Relaxed structures: Fe3Sn2

In Fe3Sn2, every Sn atom was replaced by Si, In or Pb. Each began in the structure of Fe3Sn2, and the atoms and the lattice relaxed within its symmetry.

Fe3Sn2 (R-3m), spin-polarized, relaxed in PBEsol (VASP):
{"group": "R-3m", "cell": {"a": 5.248, "c": 19.436}, "sites": [["Fe", "18h", 0.0141, 0.507, 0.1137], ["Sn", "6c", 0, 0, 0.1052], ["Sn", "6c", 0, 0, 0.3308]]}

Fe3Pb2 (R-3m), held on the lattice of Fe3Sn2, spin-polarized, relaxed in PBEsol (VASP):
{"group": "R-3m", "cell": {"a": 5.248, "c": 19.438}, "sites": [["Fe", "18h", 0.0109, 0.5054, 0.1168], ["Pb", "6c", 0, 0, 0.0948], ["Pb", "6c", 0, 0, 0.3315]]}
